Relaxed structures: SrVSi2O7

In SrVSi2O7, one V atom in 4 was replaced by Al, Nb or In. All runs used one cell of 44 atoms, in which the atoms and the lattice relaxed.

SrVSi2O7 (P21/m), spin-polarized, relaxed in r2SCAN:
{"group": "P2_1/m", "cell": {"a": 5.308, "b": 7.031, "c": 7.769, "beta": 109.98}, "sites": [["O", "2a", 0, 0, 0], ["O", "2e", 0.1383, 0.25, 0.2765], ["O", "2e", 0.498, 0.75, 0.9961], ["O", "4f", 0.0987, 0.0621, 0.6926], ["O", "4f", 0.4061, 0.5621, 0.3074], ["Si", "4f", 0.1086, 0.0236, 0.2171], ["Sr", "2e", 0.2955, 0.75, 0.591], ["V", "2e", 0.3921, 0.25, 0.7842]]}

SrVSi2O7 (started in P21/m), spin-polarized, relaxed in PBEsol (doubtful: it relaxed to a cell whose proportions differ from the given one's by over 8%):
{"group": "Cmcm", "cell": {"a": 5.303, "b": 14.585, "c": 7.022}, "sites": [["O", "4a", 0, 0, 0], ["O", "4c", 0, 0.1398, 0.75], ["O", "4c", 0, 0.499, 0.25], ["O", "16h", 0.246, 0.3452, 0.5624], ["Si", "8f", 0, 0.1091, 0.5228], ["Sr", "4c", 0, 0.2956, 0.25], ["V", "4c", 0, 0.391, 0.75]]}

SrVSi2O7 (P21/m), spin-polarized, relaxed in r2SCAN+rVV10:
{"group": "P2_1/m", "cell": {"a": 5.295, "b": 7.015, "c": 7.709, "beta": 110.08}, "sites": [["O", "2a", 0, 0, 0], ["O", "2e", 0.1398, 0.25, 0.2794], ["O", "2e", 0.4962, 0.75, 0.9931], ["O", "4f", 0.0987, 0.0626, 0.6912], ["O", "4f", 0.4076, 0.5626, 0.3088], ["Si", "4f", 0.1094, 0.0234, 0.2187], ["Sr", "2e", 0.2962, 0.75, 0.5925], ["V", "2e", 0.3924, 0.25, 0.7848]]}

Al substituting for V in SrVSi2O7 (P21/m), 1 in 4, spin-polarized, relaxed in r2SCAN:
44
Lattice="2.6626 7.2989 0 -5.2746 -0.0184 6.9981 5.2746 0.0184 6.9981" pbc="T T T"
O -0.008 2.086 1.739
O 3.982 5.057 3.022
O 1.329 5.027 3.076
Si 0.009 1.59 3.32
O -0.079 0.001 3.379
Si 2.664 5.742 3.654
O -1.337 2.247 3.941
O 1.342 2.185 3.968
O -2.647 0.056 5.249
Al 2.64 1.458 5.249
V -2.655 1.648 5.249
Sr 0.066 4.229 5.249
Sr 5.303 4.676 5.249
O 2.642 5.343 5.249
O 5.272 7.046 5.249
O 1.342 2.185 6.53
O 3.879 2.177 6.538
O -1.337 2.247 6.556
O -3.944 2.253 6.556
Si -2.591 5.731 6.837
Si 2.664 5.742 6.843
O -5.187 -0.001 7.065
O -0.079 0.001 7.119
Si 5.247 1.629 7.141
Si 0.009 1.59 7.177
O -1.251 5.035 7.422
O 1.329 5.027 7.421
O 3.982 5.057 7.475
O 6.643 5.088 7.481
Sr 2.635 2.968 8.697
V 0.033 5.661 8.734
O 0.023 7.249 8.72
O -0.008 2.086 8.758
Sr -2.639 2.95 8.799
V 5.307 5.679 8.761
O 5.298 7.267 8.776
O 1.368 5.069 10.014
O 4.024 5.054 10.073
O 0.088 0.018 10.43
Si -0.028 1.611 10.354
Si 2.684 5.75 10.658
O 1.33 2.272 10.939
O -1.395 2.159 10.957
O 2.691 5.312 12.247

Al substituting for V in SrVSi2O7 (P21/m), 1 in 4, spin-polarized, relaxed in PBEsol (doubtful: it relaxed to a cell whose proportions differ from the given one's by over 8%):
44
Lattice="2.6664 7.3 0 -5.2726 -0.0218 6.9952 5.2726 0.0218 6.9952" pbc="T T T"
O -0.01 2.11 1.737
O 3.995 5.048 3.018
O 1.331 5.008 3.075
Si 0.005 1.598 3.32
O -0.088 0.001 3.365
Si 2.67 5.738 3.647
O -1.346 2.263 3.94
O 1.344 2.196 3.967
O -2.646 0.072 5.246
Al 2.635 1.458 5.246
V -2.655 1.666 5.246
Sr 0.075 4.221 5.246
Sr 5.311 4.71 5.246
O 2.645 5.331 5.246
O 5.268 7.037 5.246
O 1.344 2.196 6.526
O 3.863 2.183 6.539
O -3.937 2.267 6.553
O -1.346 2.263 6.553
Si -2.582 5.724 6.84
Si 2.67 5.738 6.846
O -5.175 -0.002 7.067
O -0.088 0.001 7.128
Si 5.245 1.641 7.134
Si 0.005 1.598 7.173
O -1.236 5.017 7.417
O 1.331 5.008 7.418
O 3.995 5.048 7.475
O 6.641 5.082 7.482
Sr 2.634 2.972 8.692
V 0.039 5.643 8.725
O 0.028 7.233 8.699
O -0.01 2.11 8.755
Sr -2.638 2.95 8.796
V 5.312 5.665 8.763
O 5.301 7.255 8.789
O 1.368 5.06 10.006
O 4.037 5.039 10.07
O 0.098 0.019 10.421
Si -0.027 1.619 10.354
Si 2.691 5.746 10.648
O -1.409 2.161 10.949
O 1.336 2.289 10.935
O 2.694 5.297 12.242

Al substituting for V in SrVSi2O7 (P21/m), 1 in 4, spin-polarized, relaxed in r2SCAN+rVV10:
44
Lattice="2.6517 7.2316 0 -5.2607 -0.0153 6.9843 5.2607 0.0153 6.9843" pbc="T T T"
O -0.005 2.093 1.735
O 3.97 4.994 3.015
O 1.316 4.971 3.066
Si 0.013 1.588 3.313
O -0.076 0.001 3.361
Si 2.653 5.678 3.645
O -1.335 2.236 3.936
O 1.345 2.176 3.962
O -2.637 0.03 5.238
Al 2.633 1.45 5.238
V -2.643 1.626 5.238
Sr 0.059 4.214 5.238
Sr 5.28 4.588 5.238
O 2.627 5.277 5.238
O 5.261 6.968 5.238
O -3.928 2.247 6.538
O -1.335 2.236 6.54
O 1.345 2.176 6.514
O 3.871 2.177 6.52
Si -2.594 5.671 6.824
Si 2.653 5.678 6.831
O -5.177 0.004 7.056
O -0.076 0.001 7.115
Si 5.234 1.626 7.127
Si 0.013 1.588 7.163
O -1.253 4.981 7.412
O 1.316 4.971 7.411
O 3.97 4.994 7.462
O 6.613 5.024 7.467
O -0.005 2.093 8.741
Sr 2.629 2.931 8.685
V 0.026 5.612 8.718
V 5.287 5.627 8.743
O 0.018 7.203 8.703
Sr -2.632 2.916 8.776
O 5.279 7.219 8.757
O 1.352 5.008 9.993
O 4.007 4.996 10.049
Si -0.027 1.61 10.334
O 0.084 0.019 10.405
Si 2.667 5.686 10.637
O -1.389 2.162 10.941
O 1.332 2.262 10.922
O 2.681 5.242 12.223

Nb substituting for V in SrVSi2O7 (P21/m), 1 in 4, spin-polarized, relaxed in r2SCAN:
44
Lattice="2.668 7.2948 0 -5.3371 0.0004 7.0607 5.3371 -0.0004 7.0607" pbc="T T T"
O 0 2.011 1.765
O 1.319 5.082 3.095
O 4.001 5.06 3.08
Si -0.023 1.598 3.356
O 0.009 0.015 3.56
Si 2.669 5.719 3.704
O 1.316 2.274 3.941
O -1.359 2.252 3.964
Nb 2.667 1.412 5.296
V -2.669 1.586 5.296
Sr 0.001 4.34 5.296
Sr 5.337 4.352 5.296
O 2.657 5.271 5.296
O 5.336 6.955 5.296
O 0.002 7.277 5.296
O -3.977 2.243 6.629
O -1.359 2.252 6.627
O 1.316 2.274 6.65
O 4.018 2.261 6.652
Si -2.669 5.712 6.889
Si 2.669 5.719 6.888
O 0.009 0.015 7.031
Si -0.023 1.598 7.235
Si 5.359 1.591 7.236
O -1.32 5.072 7.496
O 1.319 5.082 7.496
O 4.001 5.06 7.511
O 6.672 5.052 7.512
O -2.669 0.036 8.847
O 2.668 0.035 8.805
O 0 2.011 8.826
Sr -2.669 3.009 8.826
Sr 2.668 3.009 8.826
V -0.001 5.726 8.829
V 5.337 5.725 8.823
O 1.335 5.053 10.14
O 4.018 5.072 10.156
Si 0.022 1.591 10.416
O -0.006 0.007 10.611
Si 2.668 5.712 10.763
O 1.36 2.242 11.023
O -1.319 2.261 11
O 2.678 5.27 12.356
O -0.006 0.007 14.101

Nb substituting for V in SrVSi2O7 (P21/m), 1 in 4, spin-polarized, relaxed in PBEsol (doubtful):
44
Lattice="2.6649 7.2824 0 -5.3316 0.0006 7.0499 5.3316 -0.0006 7.0499" pbc="T T T"
O 0 2.039 1.762
O 4.005 5.034 3.07
O 1.308 5.051 3.091
Si -0.023 1.603 3.355
O 0.004 0.013 3.542
Si 2.666 5.699 3.691
O 1.328 2.275 3.939
O -1.365 2.265 3.961
Nb 2.665 1.42 5.287
V -2.666 1.599 5.287
Sr -0.003 4.341 5.287
Sr 5.333 4.363 5.287
O 2.658 5.245 5.287
O 5.331 6.949 5.287
O 0.001 7.276 5.287
O -3.964 2.258 6.615
O -1.365 2.265 6.614
O 1.328 2.275 6.636
O 4.001 2.266 6.638
Si -2.667 5.697 6.885
Si 2.666 5.699 6.884
O 0.004 0.013 7.033
Si -0.023 1.603 7.22
Si 5.354 1.6 7.219
O -1.31 5.047 7.485
O 4.005 5.034 7.505
O 6.656 5.03 7.505
O 1.308 5.051 7.484
O -2.666 0.021 8.829
O 2.666 0.021 8.796
O 0 2.039 8.813
Sr -2.666 3.001 8.811
Sr 2.666 3 8.814
V -0.001 5.699 8.813
V 5.331 5.698 8.812
O 1.324 5.03 10.12
O 4.021 5.046 10.14
Si 0.023 1.6 10.405
O -0.002 0.009 10.586
Si 2.664 5.696 10.739
O -1.331 2.267 10.987
O 1.367 2.257 11.01
O 2.672 5.245 12.337
O -0.002 0.009 14.088

Nb substituting for V in SrVSi2O7 (P21/m), 1 in 4, spin-polarized, relaxed in r2SCAN+rVV10:
44
Lattice="2.6602 7.2404 0 -5.3209 0.0002 7.0441 5.3209 -0.0002 7.0441" pbc="T T T"
O 0 2.012 1.762
O 1.312 5.041 3.086
O 3.994 5.013 3.067
Si -0.021 1.597 3.351
O 0.016 0.018 3.559
Si 2.664 5.668 3.695
O 1.315 2.275 3.936
O -1.36 2.245 3.958
Nb 2.658 1.399 5.283
V -2.661 1.567 5.283
Sr 0.001 4.319 5.283
Sr 5.32 4.309 5.283
O 2.655 5.21 5.283
O 5.32 6.887 5.283
O 0.003 7.201 5.283
O -3.962 2.232 6.61
O -1.36 2.245 6.608
O 1.315 2.275 6.63
O 4.002 2.257 6.633
Si -2.664 5.657 6.874
Si 2.664 5.668 6.871
O 0.016 0.018 7.007
Si -0.021 1.597 7.215
Si 5.342 1.587 7.219
O -1.312 5.026 7.48
O 1.312 5.041 7.48
O 3.994 5.013 7.499
O 6.647 5.001 7.499
O -2.661 0.057 8.828
O 2.66 0.057 8.782
O 0 2.012 8.804
Sr -2.661 2.976 8.806
Sr 2.66 2.976 8.805
V 0 5.689 8.807
V 5.321 5.688 8.803
O 1.326 5.001 10.111
O 4.009 5.026 10.13
Si 0.021 1.587 10.391
O -0.012 0.005 10.587
Si 2.657 5.657 10.737
O 1.359 2.232 11.001
O -1.318 2.257 10.977
O 2.667 5.209 12.327
O -0.012 0.005 14.067

In substituting for V in SrVSi2O7 (P21/m), 1 in 4, spin-polarized, relaxed in r2SCAN:
44
Lattice="2.6535 7.3377 0 -5.3052 -0.0006 7.0596 5.3052 0.0006 7.0596" pbc="T T T"
O 0.003 2.011 1.762
O 3.962 5.101 3.019
O 1.312 5.172 3.109
Si -0.012 1.628 3.358
O 0.016 0.045 3.567
Si 2.682 5.798 3.717
O 1.287 2.352 3.935
O -1.368 2.266 3.965
O -2.638 0.05 5.295
In 2.647 1.319 5.295
V -2.656 1.642 5.295
Sr 0.057 4.316 5.295
Sr 5.268 4.397 5.295
O 2.632 5.313 5.295
O 5.272 6.702 5.295
O -3.937 2.228 6.626
O -1.368 2.266 6.624
O 4 2.305 6.664
O 1.287 2.352 6.654
Si -2.671 5.757 6.876
Si 2.682 5.798 6.872
O 0.016 0.045 7.022
Si -0.012 1.628 7.231
Si 5.312 1.599 7.228
O -1.296 5.13 7.478
O 1.312 5.172 7.48
O 3.962 5.101 7.57
O 6.65 5.067 7.569
O 0.003 2.011 8.827
Sr 2.652 3.038 8.771
V 0.004 5.722 8.809
V 5.309 5.723 8.84
O 0.001 7.312 8.837
O 5.306 7.313 8.812
Sr -2.653 3.038 8.878
O 1.345 5.067 10.079
O 4.009 5.131 10.17
Si 0.007 1.598 10.421
O -0.01 0.007 10.612
Si 2.634 5.758 10.773
O 1.369 2.228 11.023
O -1.305 2.305 10.984
O 2.667 5.277 12.354
O -0.01 0.007 14.097

In substituting for V in SrVSi2O7 (P21/m), 1 in 4, spin-polarized, relaxed in PBEsol (doubtful: it relaxed to a cell whose proportions differ from the given one's by over 8%):
44
Lattice="2.6495 7.3325 0 -5.2994 0.0002 7.0548 5.2994 -0.0002 7.0548" pbc="T T T"
O 0.002 2.035 1.759
O 3.964 5.079 3.01
O 1.306 5.153 3.109
Si -0.013 1.636 3.359
O 0.014 0.046 3.559
Si 2.684 5.788 3.712
O 1.295 2.364 3.936
O -1.373 2.284 3.964
O -2.635 0.069 5.291
In 2.642 1.306 5.291
V -2.653 1.662 5.291
Sr 0.066 4.308 5.291
Sr 5.26 4.402 5.291
O 2.627 5.288 5.291
O 5.24 6.683 5.291
O -3.926 2.245 6.62
O -1.373 2.284 6.618
O 1.295 2.364 6.646
O 3.982 2.315 6.657
Si -2.669 5.747 6.875
Si 2.684 5.788 6.871
O 0.014 0.046 7.023
Si -0.013 1.636 7.223
Si 5.305 1.606 7.217
O -1.285 5.115 7.47
O 1.306 5.153 7.473
O 6.637 5.047 7.572
O 3.964 5.079 7.572
O 0.002 2.035 8.823
Sr 2.648 3.042 8.761
V 0.005 5.702 8.798
V 5.305 5.701 8.839
O 0.003 7.293 8.83
O 5.302 7.293 8.807
Sr -2.652 3.043 8.876
O 1.338 5.048 10.065
O 4.014 5.115 10.167
Si 0.005 1.606 10.42
O -0.011 0.009 10.607
Si 2.63 5.747 10.762
O 1.373 2.245 11.017
O -1.317 2.315 10.98
O 2.659 5.252 12.346
O -0.011 0.009 14.085

In substituting for V in SrVSi2O7 (P21/m), 1 in 4, spin-polarized, relaxed in r2SCAN+rVV10:
44
Lattice="2.6456 7.2814 0 -5.2896 -0.0006 7.0437 5.2896 0.0006 7.0437" pbc="T T T"
O 0.002 2.009 1.759
O 3.954 5.052 3.009
O 1.305 5.133 3.1
Si -0.01 1.628 3.355
O 0.027 0.049 3.572
Si 2.678 5.745 3.711
O 1.287 2.355 3.929
O -1.369 2.259 3.959
O -2.63 0.025 5.283
In 2.636 1.312 5.283
V -2.647 1.621 5.283
Sr 0.052 4.304 5.283
Sr 5.252 4.34 5.283
O 2.628 5.248 5.283
O 5.267 6.64 5.283
O -3.923 2.217 6.609
O -1.369 2.259 6.606
O 3.985 2.301 6.646
O 1.287 2.355 6.636
Si -2.668 5.7 6.86
Si 2.678 5.745 6.855
O 0.027 0.049 6.994
O 5.273 0.005 7.019
Si -0.01 1.628 7.211
Si 5.294 1.593 7.211
O -1.291 5.082 7.464
O 1.305 5.133 7.465
O 6.624 5.012 7.556
O 3.954 5.052 7.557
O 0.002 2.009 8.806
Sr 2.644 3.004 8.756
V 0.003 5.683 8.789
V 5.292 5.684 8.82
O 0 7.277 8.82
O 5.29 7.278 8.789
Sr -2.646 3.004 8.853
O 1.334 5.011 10.053
O 3.999 5.083 10.145
Si 0.005 1.592 10.398
O -0.017 0.005 10.59
Si 2.621 5.7 10.749
O 1.367 2.217 11
O -1.304 2.301 10.963
O 2.659 5.211 12.326
